Relaxed structures: Ta2WMoN4

One point defect at a time was put into Ta2WMoN4: Mo vacancy; Ta vacancy (site 2 of 2). The perfect cell has 32 atoms. Its lattice was held, and the atoms relaxed.

A neutral Mo vacancy in Ta2WMoN4 (P2/m), 32-atom cell, relaxed in r2SCAN:
{"group": "C2/m", "cell": {"a": 9.847, "b": 11.634, "c": 7.598, "beta": 130.31}, "sites": [["Mo", "2a", 0, 0, 0], ["Mo", "4g", 0, 0.247, 0], ["N", "4i", 0.207, 0.5, 0.7563], ["N", "4i", 0.2072, 0, 0.7567], ["N", "8j", 0.0416, 0.3701, 0.2516], ["N", "8j", 0.0461, 0.1233, 0.256], ["N", "8j", 0.201, 0.2497, 0.7422], ["Ta", "4f", 0.25, 0.25, 0.5], ["Ta", "4i", 0.2369, 0.5, 0.4794], ["Ta", "8j", 0.248, 0.3734, 0.0003], ["W", "4h", 0, 0.1171, 0.5], ["W", "4h", 0, 0.3816, 0.5]]}

A neutral Mo vacancy in Ta2WMoN4 (P2/m), 32-atom cell, relaxed in PBEsol:
{"group": "C2/m", "cell": {"a": 9.825, "b": 11.553, "c": 7.567, "beta": 130.41}, "sites": [["Mo", "2a", 0, 0, 0], ["Mo", "4g", 0, 0.2471, 0], ["N", "4i", 0.2009, 0, 0.7485], ["N", "4i", 0.2046, 0.5, 0.7506], ["N", "8j", 0.0406, 0.3707, 0.2493], ["N", "8j", 0.0447, 0.1236, 0.2541], ["N", "8j", 0.2057, 0.2499, 0.7483], ["Ta", "4f", 0.25, 0.25, 0.5], ["Ta", "4i", 0.2381, 0.5, 0.4816], ["Ta", "8j", 0.2475, 0.3745, 0.0004], ["W", "4h", 0, 0.123, 0.5], ["W", "4h", 0, 0.3763, 0.5]]}

A neutral Ta vacancy (site 2 of 2) in Ta2WMoN4 (P2/m), 32-atom cell, relaxed in r2SCAN:
{"group": "C2/m", "cell": {"a": 9.847, "b": 11.634, "c": 7.598, "beta": 130.31}, "sites": [["Mo", "4e", 0.25, 0.25, 0], ["Mo", "4i", 0.2427, 0, 0.9835], ["N", "4i", 0.0493, 0.5, 0.2559], ["N", "4i", 0.0563, 0, 0.259], ["N", "8j", 0.0417, 0.2488, 0.2474], ["N", "8j", 0.2047, 0.3748, 0.7473], ["N", "8j", 0.2087, 0.1281, 0.7472], ["Ta", "2d", 0, 0.5, 0.5], ["Ta", "4g", 0, 0.1214, 0], ["Ta", "4g", 0, 0.3765, 0], ["Ta", "4h", 0, 0.2429, 0.5], ["W", "8j", 0.249, 0.1301, 0.4999]]}

A neutral Ta vacancy (site 2 of 2) in Ta2WMoN4 (P2/m), 32-atom cell, relaxed in PBEsol:
{"group": "C2/m", "cell": {"a": 9.825, "b": 11.553, "c": 7.567, "beta": 130.41}, "sites": [["Mo", "4e", 0.25, 0.25, 0], ["Mo", "4i", 0.2425, 0, 0.9837], ["N", "4i", 0.0463, 0.5, 0.2524], ["N", "4i", 0.0518, 0, 0.2568], ["N", "8j", 0.0436, 0.2487, 0.2505], ["N", "8j", 0.2061, 0.3749, 0.749], ["N", "8j", 0.2086, 0.1272, 0.7478], ["Ta", "2d", 0, 0.5, 0.5], ["Ta", "4g", 0, 0.1226, 0], ["Ta", "4g", 0, 0.3759, 0], ["Ta", "4h", 0, 0.2441, 0.5], ["W", "8j", 0.2487, 0.1261, 0.4995]]}
